Relaxed structures: C4H12Cl2PtS2

Hydrostatic pressure was applied to C4H12Cl2PtS2. The atoms and the lattice relaxed at each pressure.

C4H12Cl2PtS2 (P21/c), relaxed in HSE06+D3 (VASP):
{"group": "P2_1/c", "cell": {"a": 8.372, "b": 5.967, "c": 11.303, "beta": 119.75}, "sites": [["C", "4e", 0.2165, 0.5597, 0.182], ["C", "4e", 0.3025, 0.5545, 0.8323], ["Cl", "4e", 0.2924, 0.0457, 0.0333], ["H", "4e", 0.1096, 0.0558, 0.6138], ["H", "4e", 0.2542, 0.0991, 0.3563], ["H", "4e", 0.2951, 0.0176, 0.782], ["H", "4e", 0.3054, 0.6045, 0.141], ["H", "4e", 0.3619, 0.6654, 0.9205], ["H", "4e", 0.401, 0.5172, 0.7989], ["Pt", "2a", 0, 0, 0], ["S", "4e", 0.1073, 0.6964, 0.7009]]}

C4H12Cl2PtS2 (P21/c), relaxed in rVV10 (our DFT code):
{"group": "P2_1/c", "cell": {"a": 8.28, "b": 5.907, "c": 11.208, "beta": 119.06}, "sites": [["C", "4e", 0.2211, 0.5508, 0.1832], ["C", "4e", 0.3072, 0.5535, 0.8363], ["Cl", "4e", 0.3017, 0.0426, 0.0334], ["H", "4e", 0.1136, 0.0675, 0.6149], ["H", "4e", 0.2578, 0.102, 0.3613], ["H", "4e", 0.3027, 0.027, 0.7839], ["H", "4e", 0.3087, 0.602, 0.1398], ["H", "4e", 0.3695, 0.6666, 0.925], ["H", "4e", 0.4035, 0.515, 0.7984], ["Pt", "2a", 0, 0, 0], ["S", "4e", 0.1068, 0.7016, 0.705]]}

C4H12Cl2PtS2 (P21/c), relaxed in r2SCAN+D3(BJ) (our DFT code):
{"group": "P2_1/c", "cell": {"a": 8.276, "b": 5.899, "c": 11.144, "beta": 119.43}, "sites": [["C", "4e", 0.2173, 0.5546, 0.1823], ["C", "4e", 0.3055, 0.5544, 0.8357], ["Cl", "4e", 0.2978, 0.0438, 0.035], ["H", "4e", 0.1097, 0.0625, 0.6135], ["H", "4e", 0.2578, 0.1016, 0.3601], ["H", "4e", 0.298, 0.0234, 0.7832], ["H", "4e", 0.3052, 0.6039, 0.1396], ["H", "4e", 0.3659, 0.6668, 0.9247], ["H", "4e", 0.403, 0.5189, 0.7993], ["Pt", "2a", 0, 0, 0], ["S", "4e", 0.1057, 0.6986, 0.7035]]}

C4H12Cl2PtS2 (P21/c), at 0.5 GPa, relaxed in HSE06+D3 (VASP):
{"group": "P2_1/c", "cell": {"a": 8.254, "b": 5.904, "c": 11.103, "beta": 119.65}, "sites": [["C", "4e", 0.2164, 0.5547, 0.1832], ["C", "4e", 0.3042, 0.5577, 0.8378], ["Cl", "4e", 0.2976, 0.0486, 0.0374], ["H", "4e", 0.1079, 0.061, 0.6131], ["H", "4e", 0.256, 0.0983, 0.3619], ["H", "4e", 0.2955, 0.0252, 0.7844], ["H", "4e", 0.3069, 0.6007, 0.1419], ["H", "4e", 0.3623, 0.6702, 0.9273], ["H", "4e", 0.4052, 0.522, 0.8046], ["Pt", "2a", 0, 0, 0], ["S", "4e", 0.1065, 0.6994, 0.7035]]}

C4H12Cl2PtS2 (P21/c), at 0.5 GPa, relaxed in rVV10 (our DFT code):
{"group": "P2_1/c", "cell": {"a": 8.172, "b": 5.847, "c": 11.093, "beta": 118.87}, "sites": [["C", "4e", 0.2192, 0.5464, 0.1832], ["C", "4e", 0.3096, 0.5542, 0.8385], ["Cl", "4e", 0.3059, 0.043, 0.0352], ["H", "4e", 0.1092, 0.0724, 0.6152], ["H", "4e", 0.2605, 0.1034, 0.3641], ["H", "4e", 0.303, 0.0325, 0.7844], ["H", "4e", 0.3064, 0.5967, 0.1376], ["H", "4e", 0.3725, 0.6685, 0.9278], ["H", "4e", 0.4069, 0.5162, 0.7997], ["Pt", "2a", 0, 0, 0], ["S", "4e", 0.1062, 0.7024, 0.7068]]}

C4H12Cl2PtS2 (P21/c), at 0.5 GPa, relaxed in r2SCAN+D3(BJ) (our DFT code):
{"group": "P2_1/c", "cell": {"a": 8.159, "b": 5.845, "c": 10.991, "beta": 119.25}, "sites": [["C", "4e", 0.2169, 0.5505, 0.1823], ["C", "4e", 0.3079, 0.5564, 0.8392], ["Cl", "4e", 0.3025, 0.0459, 0.0376], ["H", "4e", 0.1072, 0.067, 0.613], ["H", "4e", 0.2601, 0.1011, 0.3645], ["H", "4e", 0.2993, 0.0291, 0.784], ["H", "4e", 0.305, 0.6005, 0.1381], ["H", "4e", 0.3686, 0.6705, 0.929], ["H", "4e", 0.4066, 0.521, 0.8021], ["Pt", "2a", 0, 0, 0], ["S", "4e", 0.1053, 0.7005, 0.7055]]}

C4H12Cl2PtS2 (P21/c), at 1 GPa, relaxed in HSE06+D3 (VASP):
{"group": "P2_1/c", "cell": {"a": 8.158, "b": 5.838, "c": 10.977, "beta": 119.42}, "sites": [["C", "4e", 0.2162, 0.5501, 0.1831], ["C", "4e", 0.3063, 0.5582, 0.84], ["Cl", "4e", 0.3009, 0.0484, 0.0383], ["H", "4e", 0.1058, 0.0667, 0.6132], ["H", "4e", 0.2577, 0.0992, 0.365], ["H", "4e", 0.2975, 0.0308, 0.7849], ["H", "4e", 0.306, 0.5965, 0.1396], ["H", "4e", 0.3657, 0.6723, 0.9301], ["H", "4e", 0.4076, 0.5214, 0.8055], ["Pt", "2a", 0, 0, 0], ["S", "4e", 0.1066, 0.7012, 0.7053]]}

C4H12Cl2PtS2 (P21/c), at 1 GPa, relaxed in rVV10 (our DFT code):
{"group": "P2_1/c", "cell": {"a": 8.085, "b": 5.817, "c": 10.931, "beta": 118.61}, "sites": [["C", "4e", 0.219, 0.5438, 0.1829], ["C", "4e", 0.3104, 0.5566, 0.842], ["Cl", "4e", 0.3094, 0.0464, 0.0379], ["H", "4e", 0.1078, 0.0747, 0.6138], ["H", "4e", 0.261, 0.1017, 0.3682], ["H", "4e", 0.3032, 0.0373, 0.7847], ["H", "4e", 0.3069, 0.5954, 0.1366], ["H", "4e", 0.3731, 0.6721, 0.9321], ["H", "4e", 0.4088, 0.5184, 0.8027], ["Pt", "2a", 0, 0, 0], ["S", "4e", 0.1056, 0.7047, 0.7086]]}

C4H12Cl2PtS2 (P21/c), at 1 GPa, relaxed in r2SCAN+D3(BJ) (our DFT code):
{"group": "P2_1/c", "cell": {"a": 8.074, "b": 5.802, "c": 10.849, "beta": 119.11}, "sites": [["C", "4e", 0.2159, 0.5468, 0.1827], ["C", "4e", 0.3093, 0.5586, 0.8429], ["Cl", "4e", 0.3063, 0.0484, 0.0405], ["H", "4e", 0.1045, 0.0704, 0.6123], ["H", "4e", 0.2617, 0.1003, 0.3688], ["H", "4e", 0.2988, 0.0349, 0.785], ["H", "4e", 0.3049, 0.5971, 0.1377], ["H", "4e", 0.3698, 0.6741, 0.9334], ["H", "4e", 0.4093, 0.5235, 0.8054], ["Pt", "2a", 0, 0, 0], ["S", "4e", 0.1046, 0.7023, 0.7076]]}

C4H12Cl2PtS2 (P21/c), at 1.5 GPa, relaxed in HSE06+D3 (VASP):
{"group": "P2_1/c", "cell": {"a": 8.079, "b": 5.811, "c": 10.83, "beta": 119.3}, "sites": [["C", "4e", 0.2162, 0.5479, 0.1837], ["C", "4e", 0.3066, 0.5608, 0.8439], ["Cl", "4e", 0.3044, 0.0513, 0.0416], ["H", "4e", 0.105, 0.0686, 0.612], ["H", "4e", 0.2582, 0.0978, 0.3691], ["H", "4e", 0.297, 0.0353, 0.7862], ["H", "4e", 0.3077, 0.5958, 0.1406], ["H", "4e", 0.3651, 0.6756, 0.9349], ["H", "4e", 0.4097, 0.525, 0.8096], ["Pt", "2a", 0, 0, 0], ["S", "4e", 0.1056, 0.7033, 0.7071]]}

C4H12Cl2PtS2 (P21/c), at 1.5 GPa, relaxed in rVV10 (our DFT code):
{"group": "P2_1/c", "cell": {"a": 8.022, "b": 5.794, "c": 10.818, "beta": 118.53}, "sites": [["C", "4e", 0.2186, 0.5418, 0.1834], ["C", "4e", 0.3106, 0.5583, 0.845], ["Cl", "4e", 0.3124, 0.0487, 0.0409], ["H", "4e", 0.1064, 0.0761, 0.6127], ["H", "4e", 0.2611, 0.1012, 0.371], ["H", "4e", 0.3024, 0.0412, 0.7858], ["H", "4e", 0.3082, 0.5942, 0.1375], ["H", "4e", 0.3726, 0.6741, 0.9361], ["H", "4e", 0.4107, 0.5212, 0.8059], ["Pt", "2a", 0, 0, 0], ["S", "4e", 0.1047, 0.7062, 0.71]]}

C4H12Cl2PtS2 (P21/c), at 1.5 GPa, relaxed in r2SCAN+D3(BJ) (our DFT code):
{"group": "P2_1/c", "cell": {"a": 8.01, "b": 5.781, "c": 10.719, "beta": 119.18}, "sites": [["C", "4e", 0.2147, 0.5442, 0.1835], ["C", "4e", 0.3097, 0.5619, 0.8472], ["Cl", "4e", 0.3098, 0.0515, 0.0447], ["H", "4e", 0.1021, 0.0719, 0.6109], ["H", "4e", 0.2624, 0.0985, 0.3729], ["H", "4e", 0.2968, 0.0399, 0.7866], ["H", "4e", 0.3059, 0.5951, 0.1395], ["H", "4e", 0.3689, 0.6779, 0.9387], ["H", "4e", 0.4118, 0.5286, 0.8104], ["Pt", "2a", 0, 0, 0], ["S", "4e", 0.1033, 0.7044, 0.7093]]}
